Relaxed structures: TaNbSSe3

In TaNbSSe3, one Se atom in 18 (site 2 of 6) was replaced by Cl, Te or Bi. All runs used one cell of 36 atoms, in which the atoms and the lattice relaxed.

Cl substituting for Se (site 2 of 6) in TaNbSSe3 (P3m1), 1 in 18, relaxed in PBE+D3(BJ) (VASP):
{"group": "P31m", "cell": {"a": 5.861, "c": 24.508}, "sites": [["Cl", "1a", 0, 0, 0.4404], ["Nb", "1a", 0, 0, 0.6215], ["Nb", "2b", "1/3", "2/3", 0.6217], ["Nb", "3c", 0, 0.3333, 0.1229], ["S", "3c", 0, 0.3333, 0.8039], ["S", "3c", 0, 0.6664, 0.56], ["Se", "1a", 0, 0, 0.3071], ["Se", "2b", "1/3", "2/3", 0.3064], ["Se", "2b", "1/3", "2/3", 0.4451], ["Se", "3c", 0, 0.3333, 0.9357], ["Se", "3c", 0, 0.6666, 0.0538], ["Se", "3c", 0, 0.6668, 0.6917], ["Se", "3c", 0, 0.6668, 0.1921], ["Ta", "1a", 0, 0, 0.8652], ["Ta", "2b", "1/3", "2/3", 0.8652], ["Ta", "3c", 0, 0.3362, 0.375]]}

Te substituting for Se (site 2 of 6) in TaNbSSe3 (P3m1), 1 in 18, relaxed in PBE+D3(BJ) (VASP):
{"group": "P31m", "cell": {"a": 5.889, "c": 24.509}, "sites": [["Nb", "1a", 0, 0, 0.6239], ["Nb", "2b", "1/3", "2/3", 0.6233], ["Nb", "3c", 0, 0.3341, 0.1222], ["S", "3c", 0, 0.3334, 0.8047], ["S", "3c", 0, 0.6669, 0.562], ["Se", "1a", 0, 0, 0.3049], ["Se", "2b", "1/3", "2/3", 0.3028], ["Se", "2b", "1/3", "2/3", 0.4415], ["Se", "3c", 0, 0.3333, 0.9359], ["Se", "3c", 0, 0.6663, 0.6932], ["Se", "3c", 0, 0.6669, 0.0534], ["Se", "3c", 0, 0.6673, 0.191], ["Ta", "1a", 0, 0, 0.8658], ["Ta", "2b", "1/3", "2/3", 0.8658], ["Ta", "3c", 0, 0.3365, 0.3718], ["Te", "1a", 0, 0, 0.452]]}

Bi substituting for Se (site 2 of 6) in TaNbSSe3 (P3m1), 1 in 18, relaxed in PBE+D3(BJ) (VASP):
{"group": "P31m", "cell": {"a": 5.845, "c": 24.731}, "sites": [["Bi", "1a", 0, 0, 0.5315], ["Nb", "1a", 0, 0, 0.3735], ["Nb", "2b", "1/3", "2/3", 0.3759], ["Nb", "3c", 0, 0.6667, 0.8792], ["S", "3c", 0, 0.3308, 0.4364], ["S", "3c", 0, 0.6666, 0.195], ["Se", "1a", 0, 0, 0.6971], ["Se", "2b", "1/3", "2/3", 0.5602], ["Se", "2b", "1/3", "2/3", 0.6991], ["Se", "3c", 0, 0.3328, 0.8105], ["Se", "3c", 0, 0.3334, 0.9477], ["Se", "3c", 0, 0.3353, 0.3059], ["Se", "3c", 0, 0.6666, 0.0641], ["Ta", "1a", 0, 0, 0.134], ["Ta", "2b", "1/3", "2/3", 0.134], ["Ta", "3c", 0, 0.6655, 0.6311]]}
